Relaxed structures: NbW2S5Te

Biaxial strain was applied to NbW2S5Te in the (010) plane. Positive strain is tensile. Indices refer to the conventional cell of the ordered crystal (Cm). The atoms and the rest of the lattice relaxed, so that the only stress is the imposed one.

NbW2S5Te (Cm), relaxed in rev-vdW-DF2 (VASP):
{"group": "Cm", "cell": {"a": 12.707, "b": 3.296, "c": 9.955, "beta": 121.95}, "sites": [["Nb", "2a", 0.1729, 0.5, 0.3292], ["S", "2a", 0.0058, 0, 0.2476], ["S", "2a", 0.0514, 0.5, 0.8663], ["S", "2a", 0.1712, 0.5, 0.5756], ["S", "2a", 0.2274, 0, 0.1921], ["S", "2a", 0.3975, 0.5, 0.5368], ["Te", "2a", 0.3081, 0, 0.9168], ["W", "2a", 0.005, 0, 0.0048], ["W", "2a", 0.3354, 0, 0.6621]]}

NbW2S5Te (Cm), -0.5% biaxial strain in the (010) plane, relaxed in r2SCAN+D3(BJ) (VASP):
{"group": "Cm", "cell": {"a": 12.664, "b": 3.301, "c": 9.919, "beta": 121.97}, "sites": [["Nb", "2a", 0.1728, 0.5, 0.3288], ["S", "2a", 0.0065, 0, 0.2474], ["S", "2a", 0.0505, 0.5, 0.8667], ["S", "2a", 0.1723, 0.5, 0.5757], ["S", "2a", 0.2267, 0, 0.1921], ["S", "2a", 0.397, 0.5, 0.5373], ["Te", "2a", 0.3091, 0, 0.9165], ["W", "2a", 0.0046, 0, 0.0046], ["W", "2a", 0.3355, 0, 0.6622]]}

NbW2S5Te (Cm), -0.5% biaxial strain in the (010) plane, relaxed in rev-vdW-DF2 (VASP):
{"group": "Cm", "cell": {"a": 12.645, "b": 3.301, "c": 9.906, "beta": 121.95}, "sites": [["Nb", "2a", 0.1728, 0.5, 0.3291], ["S", "2a", 0.0052, 0, 0.2479], ["S", "2a", 0.0521, 0.5, 0.8662], ["S", "2a", 0.1706, 0.5, 0.5758], ["S", "2a", 0.2282, 0, 0.1923], ["S", "2a", 0.3982, 0.5, 0.5367], ["Te", "2a", 0.3074, 0, 0.9169], ["W", "2a", 0.0048, 0, 0.0045], ["W", "2a", 0.3353, 0, 0.6619]]}

NbW2S5Te (Cm), -1% biaxial strain in the (010) plane, relaxed in r2SCAN+D3(BJ) (VASP):
{"group": "Cm", "cell": {"a": 12.601, "b": 3.306, "c": 9.869, "beta": 121.97}, "sites": [["Nb", "2a", 0.1727, 0.5, 0.3287], ["S", "2a", 0.0059, 0, 0.2478], ["S", "2a", 0.0512, 0.5, 0.8666], ["S", "2a", 0.1717, 0.5, 0.5759], ["S", "2a", 0.2274, 0, 0.1923], ["S", "2a", 0.3977, 0.5, 0.5372], ["Te", "2a", 0.3084, 0, 0.9166], ["W", "2a", 0.0045, 0, 0.0043], ["W", "2a", 0.3354, 0, 0.662]]}

NbW2S5Te (Cm), -1% biaxial strain in the (010) plane, relaxed in rev-vdW-DF2 (VASP):
{"group": "Cm", "cell": {"a": 12.581, "b": 3.306, "c": 9.856, "beta": 121.95}, "sites": [["Nb", "2a", 0.3273, 0, 0.671], ["S", "2a", 0.101, 0, 0.4634], ["S", "2a", 0.2711, 0.5, 0.8075], ["S", "2a", 0.33, 0, 0.4239], ["S", "2a", 0.4472, 0, 0.1338], ["S", "2a", 0.4954, 0.5, 0.7517], ["Te", "2a", 0.1933, 0.5, 0.083], ["W", "2a", 0.1647, 0.5, 0.3383], ["W", "2a", 0.4954, 0.5, 0.9959]]}

NbW2S5Te (Cm), -1.5% biaxial strain in the (010) plane, relaxed in r2SCAN+D3(BJ) (VASP):
{"group": "Cm", "cell": {"a": 12.537, "b": 3.311, "c": 9.82, "beta": 121.97}, "sites": [["Nb", "2a", 0.1726, 0.5, 0.3286], ["S", "2a", 0.0053, 0, 0.2481], ["S", "2a", 0.0519, 0.5, 0.8666], ["S", "2a", 0.1711, 0.5, 0.5761], ["S", "2a", 0.2281, 0, 0.1924], ["S", "2a", 0.3984, 0.5, 0.5371], ["Te", "2a", 0.3076, 0, "11/12"], ["W", "2a", 0.0043, 0, 0.0039], ["W", "2a", 0.3354, 0, 0.6618]]}

NbW2S5Te (Cm), -1.5% biaxial strain in the (010) plane, relaxed in rev-vdW-DF2 (VASP):
{"group": "Cm", "cell": {"a": 12.518, "b": 3.312, "c": 9.806, "beta": 121.95}, "sites": [["Nb", "2a", 0.1726, 0.5, 0.3289], ["S", "2a", 0.004, 0, 0.2486], ["S", "2a", 0.0535, 0.5, 0.8662], ["S", "2a", 0.1694, 0.5, 0.5763], ["S", "2a", 0.2297, 0, 0.1926], ["S", "2a", 0.3998, 0.5, 0.5364], ["Te", "2a", 0.3061, 0, 0.9171], ["W", "2a", 0.0045, 0, 0.0038], ["W", "2a", 0.3353, 0, 0.6614]]}

NbW2S5Te (Cm), -1.5% biaxial strain in the (010) plane, other dimensions held, relaxed in r2SCAN+D3(BJ) (VASP):
{"group": "Cm", "cell": {"a": 12.537, "b": 3.296, "c": 9.82, "beta": 121.97}, "sites": [["Nb", "2a", 0.1727, 0.5, 0.3288], ["S", "2a", 0.0051, 0, 0.248], ["S", "2a", 0.0521, 0.5, 0.8665], ["S", "2a", 0.1708, 0.5, 0.5761], ["S", "2a", 0.2283, 0, 0.1923], ["S", "2a", 0.3986, 0.5, 0.5369], ["Te", "2a", 0.3075, 0, 0.9167], ["W", "2a", 0.0043, 0, 0.004], ["W", "2a", 0.3355, 0, 0.662]]}

NbW2S5Te (Cm), -1.5% biaxial strain in the (010) plane, other dimensions held, relaxed in rev-vdW-DF2 (VASP):
{"group": "Cm", "cell": {"a": 12.518, "b": 3.296, "c": 9.806, "beta": 121.95}, "sites": [["Nb", "2a", 0.3274, 0, 0.671], ["S", "2a", 0.1001, 0, 0.4637], ["S", "2a", 0.2702, 0.5, 0.8074], ["S", "2a", 0.3309, 0, 0.4237], ["S", "2a", 0.4462, 0, 0.134], ["S", "2a", 0.4962, 0.5, 0.7515], ["Te", "2a", 0.1941, 0.5, 0.0829], ["W", "2a", 0.1647, 0.5, 0.3384], ["W", "2a", 0.4954, 0.5, 0.9961]]}
